Crystal record: KCdBiCl6 (P312)

KCdBiCl6 was derived from TlCdSbCl6 (P312) by replacing Sb by Bi, then replacing Tl by K.

Our DFT code relaxed the cell in r2SCAN, with our DFT code's soft PAW datasets, plane waves to 500 eV, Gaussian smearing of 0.02 eV. A copy was also relaxed with the hybrid HSE06 (our DFT code), PBEsol (our DFT code) and r2SCAN+SOC (our DFT code).

Computing times, on virtual CPUs of a shared AMD EPYC server
Method | k-points | One run
r2SCAN (our DFT code) | 4×4×4 | 46 s on 1 CPU
PBEsol (our DFT code) | 4×4×4 | 24 s on 1 CPU
r2SCAN+SOC (our DFT code) | 4×4×4 | 67 s on 4 CPUs
DD-r2SCANH (VASP) | 3×3×2 | not given
HSE06 (our DFT code) | 3×3×3 | 86 s on 1 CPU
One run is the wall time to compute the 9-atom cell from scratch, at fixed geometry with those k-points, plus any analysis of its bands, orbitals and charges, which differs between methods. One run of DD-r2SCANH (VASP) leaves out the run for its permittivity. Semilocal runs correct the energies, forces and stresses of HSE06 (our DFT code) for a coarse k-mesh, and a single run's time leaves them out.

The HSE06 k-mesh is coarse, which can put its gap about 0.05 eV off.

data_KCdBiCl6
_symmetry_space_group_name_H-M 'P312'
_symmetry_Int_Tables_number 149
_cell_length_a 6.96
_cell_length_b 6.96
_cell_length_c 6.76
_cell_angle_alpha 90
_cell_angle_beta 90
_cell_angle_gamma 120
loop_
_atom_site_label
_atom_site_fract_x
_atom_site_fract_y
_atom_site_fract_z
Cl1 0.0092 0.3717 0.2745
Cd1 0.3333 0.6667 0.5
Bi1 0.6667 0.3333 0.5
K1 0 0 0

K has 6 Cl at 3.16 Å; Cd has 6 Cl at 2.65 Å; Bi has 6 Cl at 2.73 Å.

Property | r2SCAN | HSE06 | PBEsol | r2SCAN+SOC
Band gap (eV) | 4.43 | 4.95 | 3.94 | 3.27
Formation energy (eV/atom) | −1.501 | −1.374 | −1.320 | −1.451
Volume per atom (Å³) | 31.51 | 32.43 | 31.09 | 31.52
Mean static permittivity | 8.5 | n/a | 8.8 | n/a
Bulk modulus (GPa) | n/a | 14 | 14 | n/a
Harmonic-mean electron mass (m_e) | 1.163 | 1.062 | 1.041 | 1.684
Mean electronic permittivity | 2.99 | n/a | 3.20 | n/a

In r2SCAN the gap is nearly direct; the valence edge is mainly Cl p; the conduction edge is mainly Bi p and Cl p. The hybrid DD-r2SCANH in the program VASP disagrees on the band gap, giving 6.46 eV.

At 0 K, r2SCAN finds no imaginary vibration at the zone centre.